Monoclinic B3Al3As3Bi2Sb from first principles

This crystal was modelled from GaAlAsSb (R3m; itself made from AlSb by substitution) by replacing 66.7% of the Sb by Bi in an ordered pattern, then replacing Ga by B.

PBE: plane-wave DFT (VASP), gave the structure
MACE-MPA-0: machine-learned potential, relaxed for itself

Computing times, on virtual CPUs of a shared server
Method | k-points | One run
PBE (VASP) | 5×5×5 | 3.5 min on 2 CPUs
MACE-MPA-0 | n/a | under 1 s on 1 CPU
One run is the wall time to compute the 12-atom cell from scratch, at fixed geometry with those k-points, plus any analysis of its bands, orbitals and charges, which differs between methods.

Spin-orbit coupling is left out of the properties listed below, though the crystal holds Bi.

The crystal is monoclinic, Cm (No. 8), with a = 6.828 Å, b = 11.828 Å, c = 6.941 Å, β = 109.1°. Its sites are Al 4b (0.159, 0.1670, 0.977), 2a (0.662, 0, 0.988); B 4b (0.179, 0.3387, 0.524), 2a (0.166, 0, 0.523); As 4b (0.281, 0.3348, 0.844), 2a (0.281, 0, 0.843); Bi 4b (0.300, 0.1671, 0.400); Sb 2a (0.802, 0, 0.405).

At 0 K, MACE-MPA-0 finds no imaginary vibration at the zone centre. In PBE it is unstable against its elements.

Property | PBE | MACE-MPA-0
Band gap (eV) | 0.43 | n/a
Formation energy (eV/atom) | 0.131 | 0.148
Volume per atom (Å³) | 22.07 | 21.84
Bulk modulus (GPa) | n/a | 68
Harmonic-mean electron mass (m_e) | 0.062 | n/a
Harmonic-mean hole mass (m_e) | 0.10 | n/a

In PBE the gap is direct; the conduction edge is mainly B s and Bi s.